Relaxed structures: CrB

Films of CrB with (110) faces were cut to different thicknesses. Each has the bulk's composition, and bare surfaces. The in-plane lattice was held at the bulk's, and all atoms relaxed.

CrB (I41/amd), relaxed in revPBE (SIESTA):
{"group": "I4_1/amd", "origin": 2, "cell": {"a": 2.927, "c": 15.73}, "sites": [["B", "8e", 0, 0.25, 0.2173], ["Cr", "8e", 0, 0.25, 0.0723]]}

The (110) surface of CrB (I41/amd), 4.1 Å film, relaxed in revPBE (SIESTA) (doubtful):
16
Lattice="8.1324 0.001 0 -1.0542 4.0034 0 0 0 16.0686" pbc="T T F"
B 2.57 0.674 6.732
B 6.636 0.674 6.731
B 0.442 3.33 6.731
B 4.508 3.331 6.732
Cr 0.503 1.21 7.13
Cr 4.569 1.211 7.131
Cr 2.509 2.793 7.131
Cr 6.575 2.794 7.13
Cr 3.036 0.792 8.939
Cr 7.103 0.792 8.937
Cr -0.024 3.212 8.937
Cr 4.042 3.212 8.939
B 0.969 1.329 9.336
B 5.036 1.329 9.338
B 2.042 2.676 9.338
B 6.109 2.676 9.336

The (110) surface of CrB (I41/amd), 5.1 Å film, relaxed in revPBE (SIESTA) (doubtful):
20
Lattice="8.1324 0.001 0 -1.0542 4.0034 0 0 0 17.0915" pbc="T T F"
B 2.432 0.647 6.455
B 4.646 3.358 6.455
Cr 4.534 1.205 6.639
Cr 2.544 2.799 6.639
B 6.522 0.655 7.308
B 0.556 3.349 7.308
Cr 0.559 1.198 7.591
Cr 6.519 2.807 7.591
Cr 3.05 0.803 8.546
B 5.271 1.388 8.546
B 1.807 2.616 8.546
Cr 4.028 3.201 8.546
Cr 7.056 0.768 9.501
Cr 0.022 3.236 9.501
B 1.079 1.362 9.784
B 5.999 2.642 9.784
Cr 4.54 1.184 10.453
Cr 2.538 2.82 10.453
B 2.435 0.635 10.637
B 4.643 3.37 10.637

The (110) surface of CrB (I41/amd), 6.1 Å film, relaxed in revPBE (SIESTA) (doubtful):
24
Lattice="8.1324 0.001 0 -1.0542 4.0034 0 0 0 18.1143" pbc="T T F"
B 2.453 0.663 6.478
B 4.626 3.341 6.478
Cr 4.533 1.197 6.656
Cr 2.545 2.807 6.656
B 6.539 0.659 7.214
B 0.539 3.345 7.214
Cr 0.545 1.215 7.551
Cr 6.533 2.79 7.551
Cr 3.048 0.791 8.603
B 5.237 1.353 8.568
B 1.841 2.652 8.568
Cr 4.03 3.213 8.603
Cr 7.114 0.792 9.511
B 1.171 1.352 9.547
B 5.907 2.652 9.547
Cr -0.036 3.213 9.511
Cr 4.611 1.215 10.563
Cr 2.467 2.789 10.563
B 2.473 0.659 10.9
B 4.605 3.346 10.9
Cr 0.467 1.197 11.458
Cr 6.611 2.807 11.458
B 6.519 0.664 11.636
B 0.559 3.341 11.636
